Relaxed structures: AgIn12Bi6

Films of AgIn12Bi6 were cut with (0001) or (10-11) faces. Each has the bulk's composition, and bare surfaces. Indices refer to the conventional cell of the ordered crystal (R-3). The in-plane lattice was held at the bulk's, and all atoms relaxed.

The (0001) surface of AgIn12Bi6 (R-3), 9.2 Å film, relaxed in PBEsol (doubtful: the cells may differ in a second way, such as a distortion that only some of them made, so their differences needn't come from the stated change):
38
Lattice="11.5396 0 0 -5.7698 9.9936 0 0 0 21.1785" pbc="T T F"
In -0.291 1.772 6.971
In 4.381 8.856 6.971
In -4.09 9.359 6.971
In -0.469 4.871 7.065
In 1.786 7.152 7.065
In -1.317 7.964 7.065
Bi 7.075 0.305 7.593
Bi 2.497 3.714 7.593
Bi 7.738 5.974 7.593
Bi 3.983 1.028 8.723
Bi 8.658 2.936 8.723
Bi 4.668 6.03 8.723
Ag 5.77 3.331 8.95
In 0.918 2.275 9.737
In -4.258 8.061 9.737
In 3.34 9.651 9.737
In -1.587 5.712 9.874
In 1.616 5.763 9.874
In -0.029 8.512 9.874
In 5.799 1.482 11.305
In 4.154 4.23 11.305
In 7.357 4.281 11.305
In 2.43 0.343 11.442
In 10.028 1.933 11.442
In 4.852 7.718 11.442
Ag 0 6.662 12.228
Bi 1.102 3.964 12.455
Bi -2.888 7.058 12.455
Bi 1.786 8.966 12.455
Bi -1.968 4.019 13.586
Bi 3.273 6.279 13.586
Bi -1.305 9.689 13.586
In 7.087 2.029 14.114
In 3.984 2.841 14.114
In 6.239 5.123 14.114
In 9.86 0.634 14.207
In 1.389 1.138 14.207
In 6.061 8.222 14.207

The (0001) surface of AgIn12Bi6 (R-3), 9.2 Å film, relaxed in r2SCAN (doubtful: the cells may differ in a second way, such as a distortion that only some of them made, so their differences needn't come from the stated change):
38
Lattice="11.5371 0 0 -5.7685 9.9914 0 0 0 21.1785" pbc="T T F"
In -0.456 4.866 6.639
In 1.783 7.163 6.639
In -1.326 7.954 6.639
In -0.551 1.76 6.925
In 4.52 8.634 6.925
In -3.969 9.589 6.925
Bi 7.327 0.263 7.424
Bi 2.332 3.514 7.424
Bi 7.646 6.214 7.424
Bi 4.134 0.939 8.955
Bi 8.657 3.11 8.955
Bi 4.515 5.942 8.955
Ag 5.769 3.33 9.397
In 1.468 5.572 9.48
In -1.677 5.934 9.48
In 0.209 8.477 9.48
In 0.984 2.089 9.667
In -4.452 8.095 9.667
In 3.467 9.799 9.667
In 2.301 0.192 11.512
In 10.22 1.897 11.512
In 4.784 7.903 11.512
In 5.559 1.514 11.698
In 7.446 4.057 11.698
In 4.3 4.42 11.698
Ag 0 6.661 11.782
Bi 1.254 4.049 12.224
Bi -2.889 6.881 12.224
Bi 1.635 9.052 12.224
Bi -1.877 3.777 13.755
Bi 3.436 6.477 13.755
Bi -1.559 9.729 13.755
In 9.737 0.402 14.254
In 1.248 1.357 14.254
In 6.32 8.232 14.254
In 7.095 2.038 14.539
In 3.986 2.828 14.539
In 6.225 5.126 14.539

The (10-11) surface of AgIn12Bi6 (R-3), 16.2 Å film, relaxed in PBEsol (doubtful: the cells may differ in a second way, such as a distortion that only some of them made, so their differences needn't come from the stated change):
38
Lattice="8.0902 -0.0001 0 -0.1396 8.089 0 0 0 28.88" pbc="T T F"
In 2.794 5.443 6.832
In 1.868 0.258 7.368
In 4.905 7.402 7.769
Bi 7.158 1.616 8.162
Bi 7.723 5.984 8.207
In 1.693 3.292 8.623
In 5.086 4.014 8.762
In 3.566 1.261 9.858
Bi 2.792 6.216 10.032
Ag 0.285 8.014 10.199
In 7.953 4.356 10.907
In 5.815 6.582 11.074
Bi 6.235 1.73 11.308
Bi 1.533 1.979 12.101
In 4.031 4.036 12.081
Bi 0.776 6.64 12.84
In 6.253 7.906 13.951
In 6.678 4.538 14.128
In 3.753 6.281 14.302
In 4.616 2.234 14.578
In 1.691 3.977 14.752
In 2.116 0.609 14.929
Bi 7.593 1.875 16.04
In 4.338 4.479 16.799
Bi 6.836 6.536 16.779
Bi 2.134 6.784 17.572
In 2.555 1.933 17.806
In 0.416 4.159 17.973
Ag -0.006 0.501 18.681
Bi 5.578 2.299 18.848
In 4.803 7.254 19.022
In 3.283 4.5 20.118
In 6.676 5.223 20.257
Bi 0.646 2.53 20.674
Bi 1.211 6.899 20.718
In 3.464 1.113 21.111
In 6.641 0.167 21.512
In 5.575 3.072 22.048
